Relaxed structures: In8P5As3

One point defect at a time was put into In8P5As3: In-on-P antisite (site 1 of 5); As vacancy (site 2 of 3); In vacancy (site 2 of 8). The perfect cell has 48 atoms. Its lattice was held, and the atoms relaxed.

In8P5As3 (P3m1), relaxed in r2SCAN:
{"group": "P3m1", "cell": {"a": 4.221, "c": 27.74}, "sites": [["As", "1b", "1/3", "2/3", 0.0317], ["As", "1c", "2/3", "1/3", 0.4059], ["As", "1c", "2/3", "1/3", 0.6575], ["In", "1b", "1/3", "2/3", 0.127], ["In", "1b", "1/3", "2/3", 0.372], ["In", "1b", "1/3", "2/3", 0.6236], ["In", "1b", "1/3", "2/3", 0.8753], ["In", "1c", "2/3", "1/3", 0.2495], ["In", "1c", "2/3", "1/3", 0.5012], ["In", "1c", "2/3", "1/3", 0.7528], ["In", "1c", "2/3", "1/3", 0.9978], ["P", "1b", "1/3", "2/3", 0.2795], ["P", "1b", "1/3", "2/3", 0.5311], ["P", "1b", "1/3", "2/3", 0.7827], ["P", "1c", "2/3", "1/3", 0.1569], ["P", "1c", "2/3", "1/3", 0.9054]]}

In8P5As3 (P3m1), relaxed in PBEsol:
{"group": "P3m1", "cell": {"a": 4.202, "c": 27.606}, "sites": [["As", "1b", "1/3", "2/3", 0.0317], ["As", "1c", "2/3", "1/3", 0.4059], ["As", "1c", "2/3", "1/3", 0.6576], ["In", "1b", "1/3", "2/3", 0.1271], ["In", "1b", "1/3", "2/3", 0.3718], ["In", "1b", "1/3", "2/3", 0.6235], ["In", "1b", "1/3", "2/3", 0.8754], ["In", "1c", "2/3", "1/3", 0.2495], ["In", "1c", "2/3", "1/3", 0.5013], ["In", "1c", "2/3", "1/3", 0.753], ["In", "1c", "2/3", "1/3", 0.9977], ["P", "1b", "1/3", "2/3", 0.2794], ["P", "1b", "1/3", "2/3", 0.5311], ["P", "1b", "1/3", "2/3", 0.7828], ["P", "1c", "2/3", "1/3", 0.1569], ["P", "1c", "2/3", "1/3", 0.9053]]}

A neutral In-on-P antisite (site 1 of 5) in In8P5As3 (P3m1), 48-atom cell, spin-polarized, relaxed in r2SCAN:
{"group": "P31m", "cell": {"a": 7.311, "c": 27.74}, "sites": [["As", "1a", 0, 0, 0.9675], ["As", "2b", "1/3", "2/3", 0.9653], ["As", "3c", 0, 0.6606, 0.3457], ["As", "3c", 0, 0.6675, 0.5954], ["In", "1a", 0, 0, 0.1175], ["In", "1a", 0, 0, 0.2163], ["In", "1a", 0, 0, 0.3762], ["In", "1a", 0, 0, 0.6291], ["In", "1a", 0, 0, 0.8724], ["In", "2b", "1/3", "2/3", 0.1227], ["In", "2b", "1/3", "2/3", 0.381], ["In", "2b", "1/3", "2/3", 0.6285], ["In", "2b", "1/3", "2/3", 0.8707], ["In", "3c", 0, 0.644, 0.251], ["In", "3c", 0, 0.6631, 0.9994], ["In", "3c", 0, 0.6668, 0.75], ["In", "3c", 0, 0.6693, 0.5006], ["P", "1a", 0, 0, 0.4691], ["P", "1a", 0, 0, 0.7208], ["P", "2b", "1/3", "2/3", 0.2162], ["P", "2b", "1/3", "2/3", 0.4725], ["P", "2b", "1/3", "2/3", 0.7205], ["P", "3c", 0, 0.6618, 0.0913], ["P", "3c", 0, 0.6676, 0.842]]}

A neutral In-on-P antisite (site 1 of 5) in In8P5As3 (P3m1), 48-atom cell, spin-polarized, relaxed in PBEsol:
{"group": "P31m", "cell": {"a": 7.278, "c": 27.606}, "sites": [["As", "1a", 0, 0, 0.9676], ["As", "2b", "1/3", "2/3", 0.9653], ["As", "3c", 0, 0.6602, 0.3455], ["As", "3c", 0, 0.6677, 0.5954], ["In", "1a", 0, 0, 0.1177], ["In", "1a", 0, 0, 0.2164], ["In", "1a", 0, 0, 0.3759], ["In", "1a", 0, 0, 0.6293], ["In", "1a", 0, 0, 0.8725], ["In", "2b", "1/3", "2/3", 0.1227], ["In", "2b", "1/3", "2/3", 0.3812], ["In", "2b", "1/3", "2/3", 0.6286], ["In", "2b", "1/3", "2/3", 0.8706], ["In", "3c", 0, 0.6438, 0.2507], ["In", "3c", 0, 0.6629, 0.9995], ["In", "3c", 0, 0.6668, 0.75], ["In", "3c", 0, 0.6697, 0.5005], ["P", "1a", 0, 0, 0.4688], ["P", "1a", 0, 0, 0.721], ["P", "2b", "1/3", "2/3", 0.216], ["P", "2b", "1/3", "2/3", 0.4727], ["P", "2b", "1/3", "2/3", 0.7206], ["P", "3c", 0, 0.6621, 0.0914], ["P", "3c", 0, 0.6677, 0.8421]]}

A neutral As vacancy (site 2 of 3) in In8P5As3 (P3m1), 48-atom cell, spin-polarized, relaxed in r2SCAN:
{"group": "P31m", "cell": {"a": 7.311, "c": 27.74}, "sites": [["As", "1a", 0, 0, 0.3443], ["As", "2b", "1/3", "2/3", 0.3443], ["As", "2b", "1/3", "2/3", 0.5994], ["As", "3c", 0, 0.3348, 0.9674], ["In", "1a", 0, 0, 0.0008], ["In", "1a", 0, 0, 0.2481], ["In", "1a", 0, 0, 0.4925], ["In", "1a", 0, 0, 0.7525], ["In", "2b", "1/3", "2/3", 0.0019], ["In", "2b", "1/3", "2/3", 0.2481], ["In", "2b", "1/3", "2/3", 0.5056], ["In", "2b", "1/3", "2/3", 0.7456], ["In", "3c", 0, 0.2777, 0.6238], ["In", "3c", 0, 0.3328, 0.1248], ["In", "3c", 0, 0.3335, 0.3784], ["In", "3c", 0, 0.3369, 0.8713], ["P", "1a", 0, 0, 0.0942], ["P", "1a", 0, 0, 0.8445], ["P", "2b", "1/3", "2/3", 0.0949], ["P", "2b", "1/3", "2/3", 0.8398], ["P", "3c", 0, 0.3256, 0.7176], ["P", "3c", 0, 0.3332, 0.2181], ["P", "3c", 0, 0.3377, 0.4718]]}

A neutral As vacancy (site 2 of 3) in In8P5As3 (P3m1), 48-atom cell, spin-polarized, relaxed in PBEsol:
{"group": "P31m", "cell": {"a": 7.278, "c": 27.606}, "sites": [["As", "1a", 0, 0, 0.3442], ["As", "2b", "1/3", "2/3", 0.3455], ["As", "2b", "1/3", "2/3", 0.5994], ["As", "3c", 0, 0.335, 0.9668], ["In", "1a", 0, 0, 0.0006], ["In", "1a", 0, 0, 0.2481], ["In", "1a", 0, 0, 0.4999], ["In", "1a", 0, 0, 0.7522], ["In", "2b", "1/3", "2/3", 0.0018], ["In", "2b", "1/3", "2/3", 0.249], ["In", "2b", "1/3", "2/3", 0.5051], ["In", "2b", "1/3", "2/3", 0.744], ["In", "3c", 0, 0.2768, 0.6223], ["In", "3c", 0, 0.3312, 0.3797], ["In", "3c", 0, 0.333, 0.125], ["In", "3c", 0, 0.3377, 0.8705], ["P", "1a", 0, 0, 0.0942], ["P", "1a", 0, 0, 0.8442], ["P", "2b", "1/3", "2/3", 0.0949], ["P", "2b", "1/3", "2/3", 0.8384], ["P", "3c", 0, 0.3241, 0.7163], ["P", "3c", 0, 0.3338, 0.2185], ["P", "3c", 0, 0.3347, 0.4731]]}

A neutral In vacancy (site 2 of 8) in In8P5As3 (P3m1), 48-atom cell, spin-polarized, relaxed in r2SCAN:
{"group": "P31m", "cell": {"a": 7.311, "c": 27.74}, "sites": [["As", "1a", 0, 0, 0.3409], ["As", "1a", 0, 0, 0.5948], ["As", "2b", "1/3", "2/3", 0.3411], ["As", "2b", "1/3", "2/3", 0.5942], ["As", "3c", 0, 0.2863, 0.9722], ["In", "1a", 0, 0, 0.2449], ["In", "1a", 0, 0, 0.4991], ["In", "1a", 0, 0, 0.7512], ["In", "2b", "1/3", "2/3", 0.2451], ["In", "2b", "1/3", "2/3", 0.4987], ["In", "2b", "1/3", "2/3", 0.7537], ["In", "2b", "1/3", "2/3", 0.997], ["In", "3c", 0, 0.3284, 0.8772], ["In", "3c", 0, 0.333, 0.3756], ["In", "3c", 0, 0.3344, 0.6295], ["In", "3c", 0, 0.3389, 0.1214], ["P", "1a", 0, 0, 0.0967], ["P", "1a", 0, 0, 0.8428], ["P", "2b", "1/3", "2/3", 0.091], ["P", "2b", "1/3", "2/3", 0.8464], ["P", "3c", 0, 0.333, 0.4683], ["P", "3c", 0, 0.3334, 0.2151], ["P", "3c", 0, 0.335, 0.7217]]}

A neutral In vacancy (site 2 of 8) in In8P5As3 (P3m1), 48-atom cell, spin-polarized, relaxed in PBEsol:
{"group": "P31m", "cell": {"a": 7.278, "c": 27.606}, "sites": [["As", "1a", 0, 0, 0.3406], ["As", "1a", 0, 0, 0.5953], ["As", "2b", "1/3", "2/3", 0.3396], ["As", "2b", "1/3", "2/3", 0.5947], ["As", "3c", 0, 0.273, 0.9745], ["In", "1a", 0, 0, 0.2442], ["In", "1a", 0, 0, 0.4992], ["In", "1a", 0, 0, 0.7521], ["In", "2b", "1/3", "2/3", 0.2426], ["In", "2b", "1/3", "2/3", 0.4988], ["In", "2b", "1/3", "2/3", 0.7556], ["In", "2b", "1/3", "2/3", 0.9981], ["In", "3c", 0, 0.3247, 0.119], ["In", "3c", 0, 0.327, 0.8792], ["In", "3c", 0, 0.3341, 0.3752], ["In", "3c", 0, 0.3345, 0.6306], ["P", "1a", 0, 0, 0.0837], ["P", "1a", 0, 0, 0.8438], ["P", "2b", "1/3", "2/3", 0.0918], ["P", "2b", "1/3", "2/3", 0.8485], ["P", "3c", 0, 0.3314, 0.2134], ["P", "3c", 0, 0.3333, 0.4682], ["P", "3c", 0, 0.3355, 0.723]]}
